Relaxed structures: W3VS8

In W3VS8, a fraction x of the W atoms was replaced by Mo. Every composition used one cell of 12 atoms with 3 of these sites, and the atoms and the lattice relaxed.

W3VS8 (Pmm2), relaxed in r2SCAN+D3(BJ) (VASP):
{"group": "Pmm2", "cell": {"a": 3.169, "b": 12.188, "c": 5.496}, "sites": [["S", "2g", 0, 0.1229, 0.6736], ["S", "2g", 0, 0.3721, 0.3332], ["S", "2h", 0.5, 0.1239, 0.1608], ["S", "2h", 0.5, 0.3722, 0.833], ["V", "1c", 0.5, 0, 0.8287], ["W", "1a", 0, 0, 0.3374], ["W", "1b", 0, 0.5, 0.6664], ["W", "1d", 0.5, 0.5, 0.1663]]}

MoW2VS8 (Pmm2), relaxed in r2SCAN+D3(BJ) (VASP):
{"group": "Pmm2", "cell": {"a": 3.17, "b": 12.179, "c": 5.497}, "sites": [["Mo", "1d", 0.5, 0.5, 0.1676], ["S", "2g", 0, 0.123, 0.6734], ["S", "2g", 0, 0.3722, 0.3338], ["S", "2h", 0.5, 0.124, 0.1607], ["S", "2h", 0.5, 0.3725, 0.8327], ["V", "1c", 0.5, 0, 0.8283], ["W", "1a", 0, 0, 0.3374], ["W", "1b", 0, 0.5, 0.6654]]}

Mo3VS8 (Pmm2), relaxed in r2SCAN+D3(BJ) (VASP):
{"group": "Pmm2", "cell": {"a": 3.169, "b": 12.124, "c": 5.499}, "sites": [["Mo", "1a", 0, 0, 0.3356], ["Mo", "1b", 0, 0.5, 0.6659], ["Mo", "1d", 0.5, 0.5, 0.1659], ["S", "2g", 0, 0.1227, 0.6745], ["S", "2g", 0, 0.3721, 0.3328], ["S", "2h", 0.5, 0.1245, 0.1609], ["S", "2h", 0.5, 0.3721, 0.8325], ["V", "1c", 0.5, 0, 0.8312]]}
